Relaxed structures: NbMoS3Se

In NbMoS3Se, every Mo atom was replaced by Ti, W or Re. Each began in the structure of NbMoS3Se, and the atoms and the lattice relaxed within its symmetry.

NbTiS3Se (P3m1), relaxed in PBE+D3(BJ) (GPAW):
{"group": "P3m1", "cell": {"a": 3.338, "c": 11.852}, "sites": [["Nb", "1c", "2/3", "1/3", 0.24], ["S", "1b", "1/3", "2/3", 0.1121], ["S", "1c", "2/3", "1/3", 0.6277], ["S", "1c", "2/3", "1/3", 0.8794], ["Se", "1b", "1/3", "2/3", 0.3866], ["Ti", "1b", "1/3", "2/3", 0.7543]]}
